Relaxed structures: Co3Ni2Si10

One point defect at a time was put into Co3Ni2Si10: Si vacancy (site 1 of 5); Si vacancy (site 2 of 5); Si vacancy (site 3 of 5). The perfect cell has 45 atoms. Its lattice was held, and the atoms relaxed.

Co3Ni2Si10 (C2/m), relaxed in r2SCAN:
{"group": "C2/m", "cell": {"a": 6.521, "b": 3.765, "c": 15.592, "beta": 98.01}, "sites": [["Co", "2d", 0, 0.5, 0.5], ["Co", "4i", 0.0994, 0, 0.2994], ["Ni", "4i", 0.1996, 0.5, 0.0993], ["Si", "4i", 0.0499, 0.5, 0.6482], ["Si", "4i", 0.0511, 0, 0.154], ["Si", "4i", 0.1497, 0.5, 0.9489], ["Si", "4i", 0.1503, 0, 0.4502], ["Si", "4i", 0.2487, 0, 0.7454]]}

Co3Ni2Si10 (C2/m), relaxed in PBEsol:
{"group": "C2/m", "cell": {"a": 6.52, "b": 3.764, "c": 15.589, "beta": 98.01}, "sites": [["Co", "2d", 0, 0.5, 0.5], ["Co", "4i", 0.0995, 0, 0.2996], ["Ni", "4i", 0.1996, 0.5, 0.0995], ["Si", "4i", 0.0499, 0.5, 0.6481], ["Si", "4i", 0.0511, 0, 0.1541], ["Si", "4i", 0.1497, 0.5, 0.949], ["Si", "4i", 0.1502, 0, 0.4502], ["Si", "4i", 0.2488, 0, 0.7454]]}

A neutral Si vacancy (site 1 of 5) in Co3Ni2Si10 (C2/m), 45-atom cell, relaxed in r2SCAN:
44
Lattice="0 -6.5208 0 -5.6472 3.2604 0 1.8824 -1.0868 -15.4402" pbc="T T T"
Si -3.76 -2.169 -14.668
Si -0.003 -2.172 -14.667
Si -1.884 1.08 -14.668
Ni 0.005 -6.518 -13.914
Ni -1.882 -3.266 -13.914
Ni -3.769 0.003 -13.904
Si 0 -4.348 -13.051
Si -1.881 -1.088 -13.057
Si -3.764 2.174 -13.051
Si 0.002 -6.52 -11.516
Si -1.882 -3.262 -11.516
Si -3.766 0 -11.5
Co -0.019 -4.359 -10.802
Co -3.764 -4.324 -10.802
Co -1.861 -1.099 -10.811
Si -3.763 -2.15 -9.987
Si 0.02 -2.185 -9.989
Si -1.902 1.073 -9.987
Si -0.083 -4.395 -8.462
Si -3.765 -4.252 -8.462
Si -1.801 -1.134 -8.466
Co 0.103 -2.233 -7.687
Co -3.764 -2.054 -7.685
Co -1.986 1.026 -7.685
Si -1.882 -3.261 -6.94
Si 0.001 -0.001 -6.94
Si -1.863 -5.421 -5.415
Si -3.767 -2.197 -5.415
Si -0.022 -2.161 -5.415
Co -3.764 0 -4.733
Co -0.001 -6.519 -4.603
Co -1.884 -3.26 -4.603
Si 0.009 -4.341 -3.955
Si -1.891 -1.082 -3.955
Si -3.766 2.163 -3.955
Si -3.765 0 -2.466
Si -1.883 -3.26 -2.378
Si -0.001 0.001 -2.378
Ni 0.015 -4.336 -1.555
Ni -1.896 -1.079 -1.554
Ni -3.767 2.156 -1.555
Si -1.876 -5.43 -0.797
Si -3.765 -2.182 -0.797
Si -0.007 -2.17 -0.793

A neutral Si vacancy (site 1 of 5) in Co3Ni2Si10 (C2/m), 45-atom cell, relaxed in PBEsol:
44
Lattice="0 -6.52 0 -5.6465 3.26 0 1.8822 -1.0867 -15.4371" pbc="T T T"
Si -3.759 -2.168 -14.665
Si -0.002 -2.172 -14.664
Si -1.884 1.08 -14.665
Ni 0.006 -6.518 -13.908
Ni -1.881 -3.267 -13.908
Ni -3.769 0.003 -13.896
Si -1.88 -1.088 -13.053
Si -3.763 -4.346 -13.046
Si 0 -4.348 -13.046
Si 0.002 -6.519 -11.51
Si -1.882 -3.262 -11.51
Si -3.765 0 -11.496
Co -0.019 -4.359 -10.795
Co -3.763 -4.324 -10.795
Co -1.861 -1.099 -10.805
Si 0.02 -2.185 -9.986
Si -3.762 -2.149 -9.984
Si -1.902 1.073 -9.984
Si -0.08 -4.393 -8.457
Si -3.764 -4.255 -8.457
Si -1.804 -1.132 -8.462
Co 0.104 -2.233 -7.686
Co -3.764 -2.053 -7.684
Co -1.987 1.026 -7.684
Si -1.882 -3.26 -6.941
Si 0 0 -6.941
Si -1.867 -5.422 -5.418
Si -3.766 -2.192 -5.418
Si -0.018 -2.163 -5.418
Co -3.764 0 -4.736
Co -0.001 -6.518 -4.607
Co -1.885 -3.26 -4.607
Si 0.009 -4.34 -3.957
Si -1.891 -1.081 -3.957
Si -3.766 2.162 -3.957
Si -3.765 0 -2.467
Si -1.883 -3.26 -2.38
Si -0.001 0.001 -2.38
Ni 0.015 -4.335 -1.557
Ni -1.897 -1.078 -1.556
Ni -3.767 2.154 -1.557
Si -1.875 -5.429 -0.797
Si -3.765 -2.181 -0.797
Si -0.007 -2.169 -0.792

A neutral Si vacancy (site 2 of 5) in Co3Ni2Si10 (C2/m), 45-atom cell, relaxed in r2SCAN:
44
Lattice="0 -6.5208 0 -5.6472 3.2604 0 1.8824 -1.0868 -15.4402" pbc="T T T"
Si -3.764 -2.168 -14.627
Si 0.005 -2.176 -14.627
Si -1.887 1.083 -14.627
Ni -1.882 -3.261 -13.924
Ni -3.765 0 -13.856
Ni 0.001 0 -13.924
Si -0.006 -4.352 -13.077
Si -3.764 -4.34 -13.077
Si -1.875 -1.091 -13.076
Si -1.884 -3.259 -11.531
Si -0.002 0 -11.531
Co 0.094 -4.292 -10.831
Co -1.981 -1.03 -10.829
Co -3.766 2.064 -10.831
Si -1.811 -5.391 -10.028
Si -3.767 -2.257 -10.028
Si -0.072 -2.132 -10.027
Si 0.016 -4.336 -8.498
Si -1.9 -1.077 -8.496
Si -3.767 2.154 -8.498
Co -1.865 -5.423 -7.728
Co -3.766 -2.194 -7.728
Co -0.02 -2.162 -7.727
Si -3.766 0.001 -6.955
Si -1.884 -3.26 -6.944
Si -0.001 0.001 -6.944
Si -3.764 -2.173 -5.437
Si 0.002 -2.175 -5.439
Si -1.883 1.086 -5.437
Co 0.001 -6.52 -4.619
Co -1.883 -3.262 -4.619
Co -3.763 -0.001 -4.624
Si 0.002 -4.345 -3.917
Si -1.881 -1.088 -3.919
Si -3.765 2.171 -3.917
Si 0.001 -6.516 -2.373
Si -1.885 -3.264 -2.373
Si -3.76 -0.003 -2.375
Ni 0.002 -4.339 -1.521
Ni -1.874 -1.092 -1.522
Ni -3.771 2.168 -1.521
Si -3.763 -2.175 -0.781
Si 0.001 -2.174 -0.75
Si -1.881 1.086 -0.781

A neutral Si vacancy (site 2 of 5) in Co3Ni2Si10 (C2/m), 45-atom cell, relaxed in PBEsol:
44
Lattice="0 -6.52 0 -5.6465 3.26 0 1.8822 -1.0867 -15.4371" pbc="T T T"
Si -3.764 -2.169 -14.625
Si 0.004 -2.175 -14.625
Si -1.885 1.084 -14.625
Ni -1.881 -3.261 -13.915
Ni -3.764 0 -13.857
Ni 0.001 0 -13.915
Si 0.001 -4.347 -13.067
Si -1.881 -1.087 -13.066
Si -3.763 2.173 -13.067
Si -1.883 -3.258 -11.525
Si -0.002 0 -11.525
Co 0.092 -4.292 -10.824
Co -1.978 -1.031 -10.822
Co -3.765 2.066 -10.824
Si -1.816 -5.393 -10.027
Si -3.766 -2.251 -10.027
Si -0.067 -2.135 -10.026
Si 0.015 -4.335 -8.496
Si -1.899 -1.077 -8.494
Si -3.767 2.155 -8.496
Co -1.867 -5.423 -7.728
Co -3.765 -2.192 -7.728
Co -0.019 -2.163 -7.726
Si -3.766 0.001 -6.955
Si -1.883 -3.26 -6.946
Si -0.001 0.001 -6.946
Si -3.764 -2.173 -5.437
Si 0.001 -2.174 -5.439
Si -1.882 1.086 -5.437
Co 0 -6.519 -4.621
Co -1.883 -3.261 -4.621
Co -3.763 -0.001 -4.628
Si 0.002 -4.345 -3.919
Si -1.881 -1.087 -3.92
Si -3.765 2.171 -3.919
Si 0.001 -6.516 -2.374
Si -1.885 -3.263 -2.374
Si -3.76 -0.003 -2.376
Ni 0.002 -4.339 -1.523
Ni -1.875 -1.091 -1.524
Ni -3.77 2.168 -1.523
Si -3.763 -2.175 -0.779
Si 0.001 -2.174 -0.752
Si -1.88 1.086 -0.779

A neutral Si vacancy (site 3 of 5) in Co3Ni2Si10 (C2/m), 45-atom cell, relaxed in r2SCAN:
44
Lattice="0 -6.5208 0 -5.6472 3.2604 0 1.8824 -1.0868 -15.4402" pbc="T T T"
Si -3.774 -2.179 -14.659
Si 0 -2.164 -14.659
Si -1.873 1.081 -14.662
Ni -1.881 -3.262 -13.881
Ni -3.763 0 -13.881
Ni 0.002 -0.001 -13.907
Si 0.002 -4.345 -13.092
Si -1.883 -1.09 -13.092
Si -3.76 2.171 -13.093
Si -1.882 -3.26 -11.526
Si -3.765 0 -11.526
Si 0 0 -11.528
Co 0 -4.351 -10.826
Co -1.879 -1.085 -10.826
Co -3.767 2.175 -10.825
Si -3.762 -2.173 -10.017
Si 0 -2.177 -10.017
Si -1.883 1.087 -10.015
Si -0.001 -4.347 -8.5
Si -1.883 -1.086 -8.5
Si -3.764 2.173 -8.499
Co -3.765 -2.174 -7.728
Co 0 -2.173 -7.728
Co -1.882 1.086 -7.723
Si -1.882 -3.26 -6.946
Si -3.765 0 -6.946
Si 0.002 -0.001 -6.94
Si -3.767 -2.174 -5.432
Si -0.001 -2.171 -5.432
Si -1.883 1.087 -5.433
Co -1.883 -3.252 -4.627
Co -3.772 -0.004 -4.627
Co 0.005 -0.003 -4.625
Si -0.007 -4.352 -3.891
Si -1.882 -1.078 -3.891
Si -3.758 2.17 -3.893
Si -1.884 -3.257 -2.373
Si -3.768 0 -2.373
Si -0.001 0.001 -2.372
Ni -0.027 -4.36 -1.524
Ni -1.884 -1.057 -1.524
Ni -3.738 2.158 -1.528
Si -3.766 -2.175 -0.765
Si 0.001 -2.172 -0.765

A neutral Si vacancy (site 3 of 5) in Co3Ni2Si10 (C2/m), 45-atom cell, relaxed in PBEsol:
44
Lattice="0 -6.52 0 -5.6465 3.26 0 1.8822 -1.0867 -15.4371" pbc="T T T"
Si -3.784 -2.184 -14.667
Si 0 -2.151 -14.667
Si -1.863 1.075 -14.671
Ni -1.881 -3.261 -13.882
Ni -3.763 0 -13.882
Ni 0.001 -0.001 -13.891
Si 0.002 -4.341 -13.088
Si -1.886 -1.091 -13.088
Si -3.757 2.169 -13.088
Si -1.882 -3.26 -11.525
Si -3.764 0 -11.525
Si 0.001 0 -11.525
Co 0.001 -4.349 -10.82
Co -1.88 -1.086 -10.82
Co -3.764 2.173 -10.819
Si -3.762 -2.173 -10.013
Si 0.001 -2.175 -10.013
Si -1.882 1.086 -10.011
Si -0.001 -4.346 -8.496
Si -1.883 -1.086 -8.496
Si -3.764 2.173 -8.495
Co -3.765 -2.174 -7.725
Co 0 -2.173 -7.725
Co -1.881 1.086 -7.721
Si -1.882 -3.26 -6.944
Si -3.764 -0.001 -6.944
Si 0.002 -0.001 -6.938
Si -3.767 -2.173 -5.428
Si -0.001 -2.171 -5.428
Si -1.883 1.087 -5.432
Co -1.883 -3.255 -4.627
Co -3.769 -0.002 -4.627
Co 0.003 -0.001 -4.624
Si -0.003 -4.349 -3.89
Si -1.882 -1.083 -3.89
Si -3.762 2.172 -3.893
Si -1.884 -3.269 -2.366
Si -3.758 0.006 -2.366
Si -0.013 0.007 -2.364
Ni -0.017 -4.353 -1.53
Ni -1.885 -1.069 -1.53
Ni -3.749 2.164 -1.535
Si -3.766 -2.175 -0.769
Si 0 -2.172 -0.769
